Computed properties of MnWC2 (P63/mmc)

MnWC2 was derived from MnWN2 (P63/mmc) by replacing N by C.

We optimised the atoms and lattice with plane-wave PBEsol in VASP, keeping the symmetry. We then ran the hybrid HSE06 (our DFT code) and MGGAC (VASP) on the result. For comparison we relaxed it with the machine-learned potential SevenNet-0.

Computing times, on virtual CPUs of a shared AMD EPYC server
Method | k-points | One run
PBEsol (VASP) | 15×15×4 | not given
MGGAC (VASP) | 15×15×4 | not given
r2SCAN (our DFT code) | 15×15×4 | 25 s on 1 CPU
HSE03 (our DFT code) | 9×9×2 | 26 s on 2 CPUs
HSE06 (our DFT code) | 12×12×3 | 39 s on 4 CPUs
RPA@PBEsol (VASP) | n/a | not given
SevenNet-0 | n/a | under 1 s on 1 CPU
PBEsol+DMFT (w2dynamics) | 20×20×6 | not given
One run is the wall time to compute the 8-atom cell from scratch, at fixed geometry with those k-points, plus any analysis of its bands, orbitals and charges, which differs between methods. The RPA's time for a cell covers about twenty starts of its program, on the primitive cell and several k-meshes, which count as one run. DMFT's k-points and times are for primitive cells, which can have fewer atoms, and one run covers its bands and all the iterations of its loop.

The properties listed below are for a state with no moment on Mn. The formation energy's elemental references include diamond-cubic C and antiferromagnetic fcc Mn. HSE06 tends to make a metal's bands too wide and its moments too large, so a GGA is often nearer to measurement. MGGAC is a meta-GGA whose exchange comes from a model hole and depends on the kinetic energy density alone. The density of states is a broadened average over interpolated bands, and can be 20% or more from the value at the Fermi level itself. A review of the runs doubts the formation energy and density of states from HSE06 (our DFT code), HSE03 (our DFT code), r2SCAN (our DFT code) and MGGAC (VASP), as a missing or small moment may come from starting with too little spin, or none.

The crystal is hexagonal (P63/mmc). Its primitive cell in fractional coordinates:
a, b, c = 2.818, 2.818, 10.674 Å; α, β, γ = 90°, 90°, 120°
C 0.3333 0.6667 0.1163
C 0.6667 0.3333 0.8837
C 0.6667 0.3333 0.6163
C 0.3333 0.6667 0.3837
Mn 0 0 0
Mn 0 0 0.5
W 0 0 0.25
W 0 0 0.75

At 0 K, PBEsol in our DFT code finds no imaginary vibration at the zone centre. The RPA's numerical error is about 5 meV per atom in a crystal with a clear gap and 15 in one without (40 in a magnetic metal), or at times three times that, so it doesn't resolve smaller differences. Its formation energies count from magnetic elements whose own energies can be 0.1 to 0.2 eV per atom off. In RPA@PBEsol (VASP), at the PBEsol geometry and so with some strain energy, this crystal's formation energy from the elements is 0.049 eV/atom.

Property | Method and value
Formation energy (eV/atom) | PBEsol gives 0.006, SevenNet-0 gives 0.090
Volume per atom (Å³) | PBEsol gives 9.18, SevenNet-0 gives 9.83
Bulk modulus (GPa) | SevenNet-0 gives 307
Density of states at E_F (states/eV per atom) | PBEsol gives 0.50, HSE06 gives 0.26, MGGAC gives 0.42
Shear modulus (GPa) | SevenNet-0 gives 101
Debye temperature from elasticity (K) | SevenNet-0 gives 471
Highest phonon at Γ (cm⁻¹) | SevenNet-0 gives 679

It has no band gap in PBEsol, and the states at the Fermi level are mainly Mn d. It has none in HSE06 either. LDA in our DFT code disagrees on the shear modulus, giving 289 GPa. r2SCAN in our DFT code disagrees on the shear modulus, giving 277 GPa. Dynamical mean-field theory (PBEsol+DMFT in w2dynamics; U = 6.8 eV and J = 0.76 eV on Mn d) describes the paramagnet at 600 K. Such results depend on U and J. The paramagnet is a Fermi liquid. It has a mass enhancement of 1.7 and no large unscreened d moment.